Relaxed structures: Ni2As

In Ni2As, every Ni atom was replaced by Cu, Pt or Au. Each began in the structure of Ni2As, and the atoms and the lattice relaxed within its symmetry.

Ni2As (Immm), relaxed in LDA (GPAW):
{"group": "Immm", "cell": {"a": 3.069, "b": 3.807, "c": 6.326}, "sites": [["As", "2b", 0, 0.5, 0.5], ["Ni", "4i", 0, 0, 0.2873]]}

Cu2As (Immm), relaxed in PBEsol (our DFT code):
{"group": "Immm", "cell": {"a": 3.181, "b": 4.089, "c": 6.544}, "sites": [["As", "2b", 0, 0.5, 0.5], ["Cu", "4i", 0, 0, 0.2974]]}

Cu2As (Immm), relaxed in LDA (GPAW):
{"group": "Immm", "cell": {"a": 3.145, "b": 4.047, "c": 6.483}, "sites": [["As", "2b", 0, 0.5, 0.5], ["Cu", "4i", 0, 0, 0.2973]]}

Pt2As (I4/mmm), unstable to distortion according to a learned potential, relaxed in PBEsol (our DFT code):
{"group": "I4/mmm", "cell": {"a": 3.869, "c": 6.83}, "sites": [["As", "2b", 0, 0, 0.5], ["Pt", "4d", 0, 0.5, 0.25]]}

Pt2As (started in I4/mmm), unstable to distortion according to a learned potential, relaxed in LDA (GPAW):
{"group": "Immm", "cell": {"a": 3.835, "b": 3.838, "c": 6.823}, "sites": [["As", "2d", 0, 0.5, 0], ["Pt", "4i", 0, 0, 0.2498]]}

Au2As (Immm), relaxed in PBEsol (our DFT code):
{"group": "Immm", "cell": {"a": 3.762, "b": 4.484, "c": 6.858}, "sites": [["As", "2b", 0, 0.5, 0.5], ["Au", "4i", 0, 0, 0.2874]]}

Au2As (Immm), relaxed in LDA (GPAW):
{"group": "Immm", "cell": {"a": 3.717, "b": 4.468, "c": 6.85}, "sites": [["As", "2b", 0, 0.5, 0.5], ["Au", "4i", 0, 0, 0.2881]]}

Pt2As (Immm), held on the lattice of Ni2As, relaxed in PBEsol (our DFT code):
{"group": "Immm", "cell": {"a": 3.088, "b": 3.849, "c": 6.375}, "sites": [["As", "2b", 0, 0.5, 0.5], ["Pt", "4i", 0, 0, 0.2927]]}

Pt2As (Immm), held on the lattice of Ni2As, relaxed in LDA (GPAW):
{"group": "Immm", "cell": {"a": 3.07, "b": 3.806, "c": 6.325}, "sites": [["As", "2b", 0, 0.5, 0.5], ["Pt", "4i", 0, 0, 0.2924]]}
